Relaxed structures from a DFT study of C on O's site in MgAl2O4 (Fd-3m)

They can include metastable forms and reference structures, such as a clean host or a free molecule. Learned potentials proposed many of the starting structures, and made any amorphous part.

A periodic cell (Al24CMg12O47, charge +1, atomic moments summing to 1.8 μB), relaxed in r2SCAN:
84
Lattice="-8.0847 -4.0424 4.0424 -4.0424 4.0424 8.0847 -4.0424 8.0847 -4.0424" pbc="T T T"
Al -2.029 4.031 -2.005
Al -4.052 6.035 -1.994
Al -6.081 8.071 -1.985
O -5.959 6.152 -1.89
O -9.98 3.898 -0.106
O -4.141 6.157 -0.089
O -5.95 7.958 -0.078
Al -2.043 2.026 0.019
Al -8.077 4.029 0.027
Al -6.036 6.049 0.009
O -3.93 1.896 0.144
O -6.166 4.148 0.142
O -7.956 5.948 0.147
Mg -11.354 4.821 0.797
Mg -7.067 1.003 1.04
Mg -7.075 9.084 1.022
O -3.932 0.094 1.946
O -10.232 1.898 1.92
O -2.123 1.9 1.941
O -7.956 4.157 1.941
O -6.114 5.948 1.936
Al -6.031 4.023 2.039
C -10.106 6.056 2.046
Al -7.936 6.052 2.039
O -8.205 -0.11 2.141
Al -4.031 2.007 2.054
O -8.233 7.94 2.134
O -5.946 2.126 2.151
O -12.257 3.898 2.171
O -4.137 3.916 2.158
Mg -9.114 3.036 3.037
Mg -5.057 -1.023 3.072
Mg -5.02 7.073 3.073
O -8.224 -1.892 3.927
O -10.011 -0.11 3.946
O -5.949 3.938 3.948
O -8.231 6.155 3.92
O -10.017 7.942 3.919
Al -6.078 2.04 4.04
O -4.161 2.125 3.964
Al -8.1 0.01 4.052
Al -12.125 4.03 4.074
Al -4.033 4.033 4.068
Al -8.093 8.08 4.059
O -6.181 0.121 4.178
O -7.988 1.92 4.165
O -10.21 4.157 4.195
O -12.004 5.948 4.196
Al -10.112 6.054 4.215
O -6.198 8.173 4.156
O -7.991 9.991 4.16
Mg -11.113 1.004 5.085
Mg -7.082 5.04 5.069
Mg -11.129 9.085 5.076
O -7.975 0.122 5.971
O -6.193 1.957 5.959
O -12.01 4.148 5.985
O -3.926 4.149 5.996
O -10.216 5.949 6.038
O -7.995 8.174 5.954
Al -6.08 0.136 6.072
Al -8.113 2.04 6.076
Al -10.112 4.023 6.12
Al -12.143 6.049 6.115
Al -14.136 8.069 6.071
O -10.002 2.126 6.205
O -8.203 3.939 6.203
O -14.043 6.151 6.192
O -5.97 6.169 6.182
O -12.228 7.958 6.201
Mg -9.08 -1.023 7.095
Mg -5.075 3.03 7.077
Mg -9.078 7.073 7.131
O -8.187 2.126 7.991
O -9.994 3.916 8.014
O -12.24 6.156 8.011
Al -10.098 2.008 8.121
Al -8.084 4.033 8.119
Al -14.145 6.035 8.099
O -10.206 0.095 8.22
O -12.007 1.896 8.222
O -6.156 4.149 8.225
O -10.211 1.899 10.029
Al -12.134 2.026 10.109

A periodic cell (Al24CMg12O47, atomic moments summing to 1.1 μB), relaxed in r2SCAN:
84
Lattice="-8.0847 -4.0424 4.0424 -4.0424 4.0424 8.0847 -4.0424 8.0847 -4.0424" pbc="T T T"
Al -4.054 6.046 -1.987
Al -6.086 8.06 -1.988
O -5.972 6.148 -1.875
O -9.99 3.883 -0.133
O -4.15 6.164 -0.076
O -5.954 7.965 -0.079
Al -2.045 2.017 0.009
Al -8.093 4.043 0.032
Al -6.055 6.057 0.03
O -3.942 1.895 0.136
O -6.17 4.148 0.142
O -7.96 5.951 0.147
Mg -11.291 4.886 0.86
Mg -7.07 1.004 1.036
Mg -7.07 9.091 1.022
O -3.948 0.087 1.943
O -10.223 1.908 1.928
O -2.138 1.892 1.932
O -7.957 4.149 1.943
O -6.152 5.951 1.946
Al -10.106 0 2.046
Al -4.043 2.004 2.048
Al -6.053 4.033 2.043
C -10.113 6.034 2.039
O -8.199 -0.113 2.144
Al -8.032 6.076 2.077
O -5.951 2.124 2.151
O -12.284 3.883 2.16
O -4.148 3.918 2.153
O -8.184 7.991 2.168
Mg -9.113 3.047 3.038
Mg -5.075 -1.042 3.084
Mg -5.041 7.078 3.062
O -8.25 -1.913 3.903
O -10.008 -0.113 3.953
O -4.158 2.121 3.955
O -5.95 3.924 3.953
O -8.165 6.191 3.986
O -9.984 7.992 3.968
Al -8.089 -0.013 4.064
Al -6.076 2.021 4.053
Al -12.119 4.043 4.058
Al -4.037 4.026 4.061
Al -10.075 6.077 4.119
Al -8.075 8.094 4.077
O -6.179 0.119 4.174
O -7.988 1.913 4.164
O -10.208 4.149 4.194
O -12.004 5.951 4.191
O -6.17 8.195 4.175
O -7.975 10.004 4.176
Mg -11.115 1.004 5.081
Mg -7.072 5.032 5.079
Mg -11.13 9.091 5.081
O -7.978 0.119 5.973
O -6.184 1.922 5.967
O -12.009 4.149 5.98
O -3.934 4.138 5.976
O -10.206 5.951 5.999
O -7.976 8.195 5.981
Al -6.052 0.048 6.1
Al -8.099 2.021 6.077
Al -10.108 4.033 6.097
Al -12.122 6.057 6.096
Al -14.139 8.06 6.066
O -10.001 2.124 6.201
O -8.198 3.924 6.201
O -14.027 6.148 6.179
O -5.975 6.175 6.177
O -12.23 7.965 6.198
Mg -9.068 -1.041 7.077
Mg -5.067 3.016 7.085
Mg -9.09 7.077 7.109
O -8.197 2.121 7.994
O -9.999 3.918 8.003
O -12.228 6.164 8.001
Al -10.104 2.005 8.11
Al -8.091 4.026 8.113
Al -14.139 6.046 8.097
O -10.208 0.087 8.205
O -12.016 1.895 8.211
O -6.176 4.138 8.218
O -10.22 1.892 10.015
Al -12.143 2.017 10.108

A periodic cell (Al52CMg26O103, charge -2), relaxed in r2SCAN:
182
Lattice="12.1271 4.0424 0 4.0424 0 12.1271 0 -12.1271 4.0424" pbc="T T T"
Mg 9.076 1.011 1.002
O 1.903 -2.11 1.902
O 9.994 -2.121 1.903
O 4.24 0.036 1.871
O 12.23 0.131 1.904
Al 2.024 -4.008 2.018
Al 8.091 -2.017 2.027
Al 6.077 0.006 2.006
Al 12.108 2.031 2.021
O 3.937 -4.127 2.127
O 6.205 -1.92 2.136
O 7.986 -0.11 2.14
O 10.18 2.115 2.133
Mg 7.073 -5.035 3.029
Mg 11.092 -0.974 3.017
Mg 2.99 -0.899 2.993
O 6.185 -8.184 3.928
O 11.964 -5.952 3.874
O 3.932 -5.915 3.931
O 2.128 -4.118 3.926
O 10.196 -4.139 3.904
O 7.985 -1.906 3.943
O 6.185 -0.107 3.939
O 11.984 2.121 3.937
Al 8.08 -8.076 4.037
Al 10.099 -6.053 4.024
Al 2.001 -6.03 4.039
Al 4.035 -4.009 4.035
Al 12.127 -4.021 4.038
Al 6.059 -2.004 4.037
Al 10.084 2.029 4.044
O 4.239 -10.249 4.07
O 9.981 -7.973 4.14
O 1.872 -7.871 4.07
O 8.191 -6.163 4.144
O 5.952 -3.912 4.149
O 4.14 -2.098 4.138
O 12.209 -2.067 4.127
Al 8.077 0.008 4.052
O 1.867 0.036 4.241
O 9.978 0.124 4.162
O 8.173 1.923 4.161
Mg 0.949 -11.168 4.992
Mg 5.068 -7.042 5.039
Mg 9.121 -3.021 5.056
Mg 5.072 1.012 5.076
Mg 13.137 1.038 5.052
O 5.968 -10.225 5.936
O 8.183 -7.97 5.95
O 9.995 -6.17 5.942
O 1.894 -6.146 5.936
O 12.155 -3.832 5.913
O 4.153 -3.92 5.952
O 5.952 -2.121 5.951
Al 12.126 -1.992 6.043
O 8.183 0.125 5.966
O 9.979 1.921 5.965
Al 3.963 -10.103 6.059
C 2.072 -10.043 6.116
Al 2.016 -8.151 6.059
Al 10.089 -8.089 6.064
Al 8.096 -6.054 6.059
Al 6.069 -4.03 6.059
Al 4.034 -2.01 6.054
Al 10.097 0.02 6.075
O 11.956 -8.235 6.169
O 4.019 -8.1 6.214
O 6.192 -5.928 6.167
O 7.986 -4.139 6.161
O 2.133 -1.924 6.199
O 10.2 -1.867 6.175
O 3.935 -0.11 6.186
O 12.01 -0.079 6.177
Mg 11.222 -5.09 7.027
Mg 7.037 -9.086 7.074
Mg 3.036 -5.077 7.067
Mg 7.078 -1.012 7.079
Al 2.013 -10.105 8.007
O 10.185 -8.206 7.98
O 7.99 -5.941 7.968
O 6.197 -4.137 7.965
O 3.941 -1.911 7.977
O 12.015 -1.886 7.976
O 10.214 -0.091 7.987
O 4.019 -9.946 8.059
O 2.175 -8.101 8.057
Al 4.048 -8.073 8.087
Al 12.118 -8.079 8.097
Al 6.077 -6.048 8.092
Al 8.115 -4.043 8.068
Al 10.119 -2.023 8.072
Al 4.043 0.004 8.08
Al 12.13 0.009 8.084
Al 14.159 2.016 8.085
O 5.993 -7.934 8.228
O 4.187 -6.124 8.223
O 10.028 -3.944 8.171
O 8.211 -2.136 8.181
O 5.956 0.115 8.19
O 14.048 0.107 8.197
O 12.245 1.914 8.198
O 12.153 -6.205 8.285
Mg 9.1 -7.062 9.101
Mg 5.053 -3.046 9.081
Mg 13.128 -3.009 9.11
Mg 9.093 1.023 9.116
O 4.184 -7.933 10.031
O 14.019 -6.183 10.013
O 5.978 -6.139 10.017
O 8.209 -3.935 9.98
O 10.005 -2.139 9.98
O 4.146 0.109 9.979
O 12.247 0.116 9.994
O 14.043 1.914 9.994
Al 8.076 -10.089 10.117
Al 6.073 -8.06 10.119
Al 14.129 -8.082 10.12
O 12.207 -7.993 10.051
Al 12.119 -6.076 10.123
Al 4.057 -6.049 10.113
Al 10.115 -4.048 10.094
Al 8.09 -2.025 10.091
Al 6.066 -0.007 10.095
Al 14.153 0.005 10.106
Al 12.133 2.032 10.101
O 6.183 -9.981 10.24
O 7.984 -8.178 10.243
O 3.934 -4.137 10.225
O 12.01 -4.143 10.229
O 6.18 -1.933 10.181
O 14.26 -1.892 10.229
O 7.981 -0.13 10.191
O 10.243 2.14 10.197
O 10.191 -5.947 10.252
Mg 3.032 -9.086 11.08
Mg 11.091 -9.103 11.147
Mg 7.095 -5.029 11.132
Mg 11.131 -1.023 11.094
Mg 15.154 3.041 11.109
O 7.977 -9.987 12.033
O 6.177 -8.181 12.035
O 14.261 -8.201 12.027
O 3.936 -5.933 12.029
O 12 -5.941 12.032
O 10.207 -4.135 12.026
O 7.981 -1.926 11.988
O 6.168 -0.154 11.959
O 14.255 -0.099 12.02
O 12.027 2.141 12.005
Al 6.063 -10.093 12.141
Al 10.094 -6.049 12.144
Al 4.04 -4.028 12.129
Al 12.122 -4.032 12.125
Al 6.064 -2.015 12.109
Al 14.152 -2.014 12.125
Al 8.095 0.005 12.123
Al 10.119 2.011 12.124
O 4.148 -10.208 12.228
Al 8.076 -8.079 12.161
O 5.953 -3.914 12.231
O 14.037 -3.924 12.223
O 4.141 -2.126 12.226
O 12.242 -2.123 12.236
O 10.047 0.092 12.213
O 9.983 -7.966 12.262
O 8.188 -6.165 12.262
Mg 13.129 -7.073 13.12
Mg 9.097 -2.999 13.145
Mg 5.059 -7.057 13.154
O 5.948 -10.214 14.039
O 12.237 -3.924 14.031
Al 4.029 -10.096 14.135
O 8.174 -7.978 14.075
O 9.988 -6.165 14.053
Al 14.147 -4.038 14.132
O 3.913 -8.181 14.234
Al 10.092 -8.083 14.164
Al 8.071 -6.055 14.167
O 6.171 -5.902 14.242
O 14.232 -5.945 14.225
O 12.019 -8.182 14.252
Mg 7.028 -9.129 15.265

A periodic cell (Al52CMg26O103, atomic moments summing to 1.2 μB), relaxed in r2SCAN:
182
Lattice="12.1271 4.0424 0 4.0424 0 12.1271 0 -12.1271 4.0424" pbc="T T T"
Mg 9.092 1.013 1.003
O 1.908 -2.12 1.9
O 9.99 -2.124 1.897
O 4.201 0.077 1.917
O 12.231 0.122 1.897
Al 2.021 -4.025 2.008
Al 8.088 -2.023 2.018
Al 6.09 -0.017 2.015
Al 12.12 2.023 2.016
O 3.933 -4.139 2.127
O 6.187 -1.919 2.13
O 7.987 -0.113 2.13
O 10.206 2.134 2.127
Mg 7.069 -5.045 3.024
Mg 3.028 -0.997 3.026
Mg 11.096 -0.988 3.012
O 6.169 -8.195 3.937
O 3.922 -5.94 3.929
O 11.967 -5.923 3.88
O 2.127 -4.128 3.92
O 10.192 -4.136 3.906
O 7.98 -1.909 3.932
O 6.185 -0.114 3.931
O 12.01 2.134 3.928
Al 8.08 -8.081 4.038
Al 2.002 -6.026 4.015
Al 10.083 -6.047 4.021
Al 4.041 -4.031 4.037
Al 12.102 -4.009 4.015
Al 6.066 -2.021 4.042
Al 8.087 0.003 4.044
Al 10.1 2.029 4.043
O 9.999 -7.969 4.142
O 1.883 -7.904 4.1
O 8.186 -6.17 4.145
O 5.952 -3.928 4.149
O 12.216 -2.089 4.131
O 4.166 -10.225 4.17
O 4.153 -2.123 4.152
O 1.918 0.073 4.203
O 9.991 0.122 4.154
O 8.192 1.919 4.155
Mg 0.866 -11.193 4.902
Mg 5.037 -7.074 5.048
Mg 9.096 -3.026 5.054
Mg 5.087 0.984 5.089
Mg 13.134 1.022 5.051
O 8.193 -7.97 5.948
O 9.998 -6.165 5.942
O 1.896 -6.143 5.937
O 12.186 -3.864 5.923
O 5.983 -10.225 5.961
Al 1.967 -8.027 6.007
O 4.15 -3.929 5.951
O 5.955 -2.127 5.955
Al 12.1 -1.986 6.045
O 8.187 0.121 5.956
O 9.989 1.921 5.956
Al 4.113 -10.147 6.123
C 2.072 -10.032 6.122
Al 10.097 -8.079 6.061
Al 8.083 -6.059 6.058
Al 6.061 -4.04 6.058
Al 4.043 -2.023 6.066
Al 10.095 0.015 6.067
Al 14.141 4.022 6.09
O 3.917 -8.22 6.169
O 12.003 -8.203 6.171
O 6.167 -5.954 6.166
O 7.972 -4.152 6.167
O 2.131 -1.923 6.189
O 10.196 -1.886 6.171
O 3.932 -0.117 6.188
O 12.006 -0.089 6.172
Mg 7.082 -9.085 7.081
Mg 11.152 -5.058 7.057
Mg 3.027 -5.043 7.069
Mg 7.078 -1.01 7.076
O 3.999 -9.987 8.04
O 2.128 -8.22 7.957
O 10.212 -8.19 7.972
O 7.973 -5.953 7.966
O 6.172 -4.153 7.968
O 3.933 -1.914 7.983
O 12.014 -1.904 7.965
O 10.21 -0.101 7.978
Al 4.041 -8.086 8.083
Al 12.131 -8.083 8.089
Al 6.062 -6.06 8.078
Al 8.089 -4.044 8.077
Al 10.104 -2.019 8.077
Al 4.042 -0.003 8.091
Al 12.12 0.005 8.083
Al 14.146 2.014 8.089
Al 2.081 -10.151 8.154
O 5.955 -7.964 8.191
O 4.144 -6.174 8.184
O 12.253 -6.185 8.208
O 10.004 -3.937 8.18
O 8.195 -2.134 8.19
O 5.955 0.114 8.195
O 14.032 0.109 8.193
O 12.232 1.915 8.195
Mg 9.092 -7.07 9.092
Mg 5.056 -3.035 9.092
Mg 13.133 -3.037 9.078
Mg 9.092 1.018 9.098
O 4.146 -7.963 9.995
O 12.229 -7.978 10.01
O 5.948 -6.166 9.989
O 14.044 -6.186 10.025
O 8.194 -3.935 9.987
O 9.998 -2.135 9.987
O 4.15 0.113 10.003
O 12.23 0.112 9.992
O 14.028 1.905 9.991
Al 8.082 -10.095 10.11
Al 6.06 -8.078 10.105
Al 4.036 -6.059 10.099
Al 12.122 -6.067 10.11
Al 10.105 -4.045 10.094
Al 8.089 -2.022 10.1
Al 6.069 0.004 10.097
Al 14.139 -0.003 10.099
Al 12.119 2.024 10.102
O 6.178 -9.987 10.227
O 7.971 -8.185 10.218
O 10.211 -5.954 10.213
O 12.017 -4.155 10.207
O 3.926 -4.149 10.207
O 6.177 -1.91 10.204
O 14.251 -1.912 10.204
O 7.979 -0.109 10.214
O 10.211 2.136 10.217
Mg 3.037 -9.086 11.123
Mg 11.105 -9.093 11.124
Mg 7.073 -5.05 11.112
Mg 11.115 -1.014 11.105
Mg 15.139 3.023 11.096
O 7.973 -9.987 12.022
O 6.168 -8.187 12.018
O 14.256 -8.204 12.031
O 12.007 -5.95 12.014
O 3.927 -5.946 12.008
O 10.211 -4.148 12.008
O 7.978 -1.912 12.01
O 6.177 -0.12 12.001
O 14.253 -0.107 12.008
O 12.019 2.137 12.012
Al 6.065 -10.098 12.134
Al 8.078 -8.077 12.134
Al 10.098 -6.059 12.125
Al 4.037 -4.036 12.116
Al 12.12 -4.038 12.117
Al 6.065 -2.021 12.115
Al 14.142 -2.018 12.116
Al 8.093 0 12.131
Al 10.112 2.02 12.126
O 4.153 -10.216 12.233
O 9.987 -7.971 12.242
O 8.189 -6.168 12.237
O 5.949 -3.921 12.223
O 14.03 -3.925 12.223
O 4.146 -2.118 12.225
O 12.232 -2.128 12.229
O 10.011 0.11 12.231
Mg 5.051 -7.058 13.134
Mg 13.122 -7.075 13.128
Mg 9.1 -3.025 13.134
O 5.949 -10.208 14.044
O 8.182 -7.971 14.049
O 9.989 -6.169 14.039
O 12.229 -3.929 14.025
Al 4.026 -10.09 14.126
Al 8.078 -6.054 14.147
Al 14.135 -4.034 14.128
O 3.912 -8.178 14.231
Al 10.095 -8.081 14.152
O 6.17 -5.924 14.238
O 14.235 -5.943 14.231
O 12.01 -8.191 14.257
Mg 7.06 -9.096 15.196

A periodic cell (Al52CMg26O103, charge +2), relaxed in r2SCAN:
182
Lattice="12.1271 4.0424 0 4.0424 0 12.1271 0 -12.1271 4.0424" pbc="T T T"
Mg 9.093 0.992 1.006
O 1.906 -2.152 1.927
O 10.008 -2.135 1.925
O 12.235 0.074 1.926
O 4.147 0.159 1.935
Al 2.018 -4.061 2.031
Al 8.095 -2.021 2.035
Al 6.099 -0.029 2.02
Al 12.107 1.963 2.018
O 3.922 -4.175 2.149
O 6.17 -1.917 2.134
O 7.989 -0.125 2.137
O 10.188 2.092 2.151
Mg 7.067 -5.051 3.03
Mg 3.03 -1.006 3.024
Mg 11.136 -1.056 3.07
O 11.981 -5.988 3.826
O 6.172 -8.219 3.934
O 7.974 -1.913 3.94
O 6.181 -0.11 3.925
O 12.025 2.125 3.942
Al 8.083 -8.1 4.03
Al 10.083 -6.085 4.001
O 3.923 -5.976 3.962
O 2.113 -4.191 3.953
O 10.245 -4.17 3.962
Al 12.159 -4.13 4.008
Al 6.061 -2.027 4.044
Al 8.098 -0.008 4.048
Al 10.114 2.013 4.049
O 9.995 -8 4.125
O 8.181 -6.188 4.131
Al 2.032 -6.094 4.051
Al 4.039 -4.052 4.052
O 4.142 -2.134 4.147
O 1.93 0.18 4.123
O 4.146 -10.202 4.209
O 1.935 -8.012 4.224
O 5.949 -3.937 4.158
O 10.017 0.092 4.173
O 8.214 1.9 4.168
O 12.229 -2.231 4.26
Mg 0.819 -11.246 4.928
Mg 5.076 -7.084 5.048
Mg 9.099 -3.029 5.044
Mg 5.075 1.004 5.05
Mg 13.157 1.024 5.041
O 8.19 -7.989 5.935
O 9.968 -6.218 5.907
O 6.052 -10.222 5.958
Al 10.086 -8.128 6.04
O 1.885 -6.172 6.006
Al 8.072 -6.077 6.042
O 12.398 -4.348 6.035
O 4.147 -3.928 5.954
O 5.95 -2.127 5.95
O 8.205 0.104 5.96
O 10.006 1.923 5.955
Al 4.263 -10.101 6.075
O 11.979 -8.306 6.142
Al 6.067 -4.037 6.062
Al 4.042 -2.014 6.051
Al 12.139 -1.866 6.088
Al 10.096 0.02 6.073
Al 8.093 2.021 6.069
O 3.929 -8.255 6.173
Al 2.108 -7.984 6.159
O 6.176 -5.956 6.176
O 7.992 -4.156 6.175
O 2.118 -1.881 6.152
O 10.259 -1.938 6.178
O 3.923 -0.088 6.153
O 12.02 -0.055 6.179
C 13.113 -5.734 6.397
Mg 7.133 -9.089 7.1
Mg 10.902 -5.067 7.058
Mg 3.05 -5.025 7.103
Mg 7.075 -1.013 7.073
O 12.393 -6.094 7.784
O 3.927 -10 7.92
O 10.239 -8.169 7.958
Al 12.152 -8.116 8
O 7.998 -5.95 7.969
O 6.179 -4.143 7.973
O 3.922 -1.903 7.955
O 12.03 -1.912 7.957
O 10.222 -0.112 7.972
O 2.226 -8.11 8.061
Al 4.095 -8.045 8.125
Al 6.089 -6.05 8.089
Al 8.071 -4.028 8.095
Al 10.104 -2.009 8.098
Al 4.043 0 8.069
Al 12.123 0.035 8.102
Al 14.143 2.035 8.072
Al 2.105 -10.012 8.189
O 5.97 -7.98 8.187
O 4.184 -6.163 8.186
O 9.987 -3.91 8.22
O 8.201 -2.12 8.202
O 5.953 0.108 8.184
O 14.027 0.123 8.184
O 12.231 1.937 8.18
Mg 9.104 -7.079 9.104
Mg 5.055 -3.015 9.089
Mg 13.13 -3.001 9.128
Mg 9.092 1.006 9.09
O 12.224 -7.869 9.903
O 4.181 -7.978 10.005
O 5.97 -6.174 9.992
O 14.006 -6.121 10.002
O 8.2 -3.928 10.007
O 10.009 -2.125 10.005
O 4.142 0.097 9.977
O 12.236 0.112 9.989
O 14.034 1.914 9.974
Al 2.029 -12.118 10.082
Al 6.087 -8.081 10.117
Al 4.057 -6.051 10.109
Al 10.101 -4.029 10.126
Al 8.087 -2.013 10.119
Al 6.062 -0.003 10.096
Al 14.156 0.008 10.104
Al 12.129 2.025 10.095
O 6.181 -9.994 10.206
O 7.987 -8.195 10.216
O 10.255 -5.948 10.2
O 12.028 -4.168 10.224
O 3.942 -4.148 10.206
O 6.179 -1.911 10.223
O 14.271 -1.899 10.218
O 7.976 -0.101 10.23
O 10.21 2.121 10.213
Al 12.135 -6.039 10.273
Mg 3.044 -9.06 11.142
Mg 11.131 -9.057 11.081
Mg 7.076 -5.052 11.12
Mg 11.118 -0.998 11.127
Mg 15.16 2.999 11.098
O 7.981 -10 12.013
O 6.183 -8.201 12.016
O 14.239 -8.175 11.984
O 3.94 -5.957 12.011
O 10.215 -4.154 12.028
O 7.975 -1.906 12.037
O 6.174 -0.114 12.023
O 14.266 -0.109 12.013
O 12.028 2.115 12.001
Al 6.074 -10.111 12.122
Al 8.089 -8.092 12.13
O 12.01 -5.946 12.083
Al 4.048 -4.055 12.124
Al 6.065 -2.038 12.137
Al 14.156 -2.01 12.133
Al 8.075 0.002 12.137
Al 10.14 2.006 12.103
O 4.153 -10.218 12.218
O 10.004 -7.964 12.23
O 8.191 -6.176 12.244
Al 10.084 -6.058 12.159
Al 12.123 -4.015 12.165
O 14.031 -3.919 12.241
O 4.153 -2.153 12.238
O 12.24 -2.122 12.245
O 9.988 0.113 12.249
O 5.957 -3.949 12.251
Mg 5.063 -7.077 13.121
Mg 13.14 -7.095 13.162
Mg 9.082 -3.044 13.155
O 5.95 -10.221 14.031
O 8.193 -7.987 14.041
Al 4.028 -10.116 14.101
Al 10.102 -8.094 14.146
O 9.982 -6.18 14.056
O 12.239 -3.919 14.059
O 3.944 -8.187 14.248
Al 8.078 -6.08 14.163
O 14.236 -5.932 14.225
Al 14.154 -4.035 14.153
O 12.006 -8.205 14.256
O 6.16 -5.984 14.287
Mg 7.074 -9.112 15.164

A periodic cell (Al52CMg26O103, charge +4), relaxed in r2SCAN:
182
Lattice="12.1271 4.0424 0 4.0424 0 12.1271 0 -12.1271 4.0424" pbc="T T T"
O 2.148 0.349 0.24
Mg 9.164 0.981 1.044
O 1.926 -2.145 1.885
O 9.996 -2.117 1.904
O 4.217 0.123 1.894
O 12.224 0.119 1.885
Al 2.009 -4.081 2.047
Al 8.094 -2.03 2.022
Al 6.132 -0.03 2.048
O 3.909 -4.17 2.13
O 6.167 -1.895 2.105
O 7.982 -0.101 2.122
Al 12.127 2.007 2.083
O 10.23 2.13 2.158
Mg 7.077 -5.053 3.036
Mg 3.02 -1.007 3.034
Mg 11.109 -1.011 3.041
O 3.916 -5.961 3.947
O 12.008 -5.892 3.926
O 2.114 -4.144 3.93
O 10.203 -4.118 3.935
O 7.955 -1.899 3.922
O 6.167 -0.087 3.914
O 6.19 -8.247 3.957
Al 8.152 -8.063 4.027
Al 2.005 -6.026 4.042
Al 10.087 -5.99 4.047
Al 4.039 -4.038 4.042
Al 6.055 -2.027 4.038
O 12.03 2.124 3.963
O 8.219 -6.191 4.14
Al 12.107 -4.018 4.053
O 5.946 -3.933 4.141
O 4.147 -2.121 4.137
Al 8.095 0.001 4.051
Al 10.107 2.01 4.072
O 3.73 -10.294 4.226
O 1.904 -7.957 4.191
O 10.168 -7.957 4.162
O 12.232 -2.123 4.171
O 1.923 0.145 4.16
O 9.993 0.106 4.16
O 8.191 1.908 4.153
Mg 12.308 -7.674 4.466
C 2.575 -10.698 4.869
Mg 5.043 -7.094 5.041
Mg 9.063 -3.019 5.056
Mg 5.051 0.975 5.081
Mg 13.127 0.992 5.085
O 5.998 -10.188 5.889
O 8.23 -7.988 5.919
O 4.15 -3.922 5.943
O 5.943 -2.129 5.941
O 8.178 0.112 5.95
Al 1.995 -7.911 6.049
O 9.991 -6.17 5.961
O 1.906 -6.112 5.968
O 12.258 -3.937 5.969
O 9.979 1.905 5.966
O 3.856 -8.303 6.138
Al 10.094 -8.086 6.137
Al 8.08 -6.062 6.067
Al 6.053 -4.048 6.054
Al 4.044 -2.025 6.054
Al 12.082 -1.999 6.072
Al 10.083 -0.001 6.075
Al 8.077 2.016 6.062
Al 14.13 4.009 6.11
Al 4.232 -10.108 6.2
O 12.014 -8.206 6.237
O 6.161 -5.978 6.161
O 7.958 -4.162 6.174
O 2.131 -1.919 6.18
O 10.186 -1.919 6.186
O 3.908 -0.112 6.183
O 11.985 -0.117 6.185
Mg 7.077 -1.029 7.037
Mg 7.134 -9.07 7.085
Mg 11.114 -5.055 7.09
Mg 3.047 -5.011 7.077
O 2.085 -8.311 7.884
O 3.852 -10.058 7.955
O 10.21 -8.197 8.012
O 7.952 -5.979 7.973
O 6.151 -4.168 7.974
O 3.939 -1.906 7.996
O 11.993 -1.93 7.979
O 10.187 -0.129 7.992
Al 4.019 -8.089 8.097
Al 12.125 -8.088 8.107
Al 6.044 -6.081 8.063
Al 8.062 -4.062 8.085
Al 10.082 -2.032 8.091
Al 4.015 -0.016 8.065
Al 12.102 -0.016 8.079
Al 14.136 1.985 8.061
O 5.904 -8.023 8.154
O 4.109 -6.218 8.162
O 12.259 -6.168 8.219
O 9.965 -3.938 8.215
O 8.146 -2.128 8.223
O 5.93 0.089 8.161
O 14.015 0.089 8.173
O 12.215 1.9 8.173
Al 1.988 -10.129 8.314
Mg 9.079 -7.078 9.113
Mg 13.114 -3.064 9.077
Mg 5.066 -3.029 9.104
Mg 9.098 1.021 9.095
O 14.006 1.848 9.932
O 4.107 -8.016 9.97
O 12.243 -7.974 10.01
O 5.916 -6.214 9.965
O 8.142 -3.93 10.018
O 9.947 -2.126 10.029
Al 6.085 0.026 9.957
O 12.221 0.1 9.983
Al 12.146 2.006 10.049
Al 6.045 -8.105 10.092
O 14.03 -6.183 10.101
Al 4.019 -6.082 10.09
Al 10.084 -4.055 10.12
Al 8.072 -2.053 10.092
Al 14.128 -0.041 10.07
O 6.146 -10.003 10.213
O 7.948 -8.203 10.217
Al 12.083 -6.072 10.158
O 10.193 -5.961 10.231
O 3.93 -4.152 10.21
O 12.001 -4.161 10.223
O 14.242 -1.933 10.189
O 4.212 0.117 10.181
O 6.144 -1.827 10.323
O 7.938 -0.089 10.289
O 10.223 2.108 10.267
Mg 15.07 2.897 10.995
Mg 11.101 -9.098 11.107
Mg 7.065 -5.136 11.093
Mg 11.153 -1.043 11.087
Mg 3.037 -9.088 11.186
O 7.954 -10.008 12.023
O 6.149 -8.2 12.02
O 3.907 -5.975 11.991
O 11.99 -5.956 12.039
O 10.197 -4.157 12.021
O 14.263 -0.112 11.991
O 12.161 2.143 12.006
Al 6.051 -10.09 12.098
O 14.259 -8.218 12.063
Al 8.085 -8.093 12.121
Al 10.091 -6.072 12.147
Al 4.007 -4.096 12.117
Al 12.111 -4.045 12.138
Al 14.13 -2.039 12.117
O 7.917 -1.902 12.069
Al 8.27 -0.132 12.107
Al 10.376 2.031 12.122
O 5.923 -4.018 12.225
O 14.023 -3.931 12.249
Al 6.064 -2.236 12.15
O 12.23 -2.132 12.24
O 4.198 -2.001 12.248
O 10.037 0.176 12.209
O 4.139 -10.26 12.27
O 9.995 -7.993 12.252
O 8.186 -6.192 12.253
Mg 5.032 -7.052 13.117
Mg 13.128 -7.057 13.14
Mg 9.102 -3.076 13.17
O 5.959 -10.233 14.017
O 8.214 -7.985 14.046
O 12.229 -3.925 14.046
Al 4.022 -10.063 14.146
O 9.994 -6.186 14.062
Al 14.137 -4.02 14.147
Al 10.113 -8.084 14.152
Al 8.087 -6.069 14.159
O 3.943 -8.178 14.258
O 12.038 -8.21 14.27
O 6.159 -5.977 14.272
O 14.255 -5.938 14.262
Mg 6.939 -8.945 15.026
